Relaxed structures: GaAlN2

One point defect at a time was put into strained GaAlN2: N vacancy; Ga-on-Al antisite. The perfect cell has 32 atoms. Its lattice was held, and the atoms relaxed.

GaAlN2 (C222), under -0.5% of biaxial strain in the (110) plane ({100} on the underlying cubic axes), relaxed in PBE (VASP):
{"group": "C222", "cell": {"a": 4.458, "b": 4.503, "c": 4.44}, "sites": [["Al", "2c", 0, 0.5, 0.5], ["Ga", "2a", 0, 0, 0], ["N", "4k", 0.25, 0.25, 0.738]]}

A neutral N vacancy in GaAlN2 (C222), under -0.5% of biaxial strain in the (110) plane ({100} on the underlying cubic axes), 32-atom cell, spin-polarized, relaxed in PBE (VASP):
{"group": "C2", "cell": {"a": 12.673, "b": 8.88, "c": 8.916, "beta": 134.71}, "sites": [["Al", "4c", 0.1233, 0.3768, 0.7516], ["Al", "4c", 0.1238, 0.3767, 0.2464], ["Al", "4c", 0.1252, 0.8724, 0.7519], ["Al", "4c", 0.1353, 0.8703, 0.2572], ["Ga", "4c", 0.1231, 0.1219, 0.4967], ["Ga", "4c", 0.1233, 0.6264, 0.4967], ["Ga", "4c", 0.1244, 0.1232, 0.0014], ["Ga", "4c", 0.1291, 0.6374, 0.0163], ["N", "2a", 0, 0.2552, 0], ["N", "2b", 0, 0.2558, 0.5], ["N", "2b", 0, 0.7561, 0.5], ["N", "4c", 0.0011, 0.9864, 0.244], ["N", "4c", 0.0014, 0.5002, 0.7577], ["N", "4c", 0.2453, 0.256, 0.9983], ["N", "4c", 0.2459, 0.2542, 0.4942], ["N", "4c", 0.246, 0.9917, 0.7453], ["N", "4c", 0.2465, 0.4949, 0.7472]]}

A neutral Ga-on-Al antisite in GaAlN2 (C222), under -0.5% of biaxial strain in the (110) plane ({100} on the underlying cubic axes), 32-atom cell, relaxed in PBE (VASP):
{"group": "I222", "cell": {"a": 8.88, "b": 8.916, "c": 9.006}, "sites": [["Al", "2a", 0, 0, 0], ["Al", "2c", 0, 0, 0.5], ["Al", "2d", 0, 0.5, 0], ["Al", "8k", 0.0002, 0.2493, 0.2493], ["Ga", "2b", 0, 0.5, 0.5], ["Ga", "8k", 0.2491, 0.2508, 0.9999], ["Ga", "8k", 0.2491, 0.0001, 0.7492], ["N", "8k", 0.1186, 0.3754, 0.1252], ["N", "8k", 0.1186, 0.1252, 0.3754], ["N", "8k", 0.119, 0.1247, 0.8753], ["N", "8k", 0.1228, 0.3715, 0.6285]]}
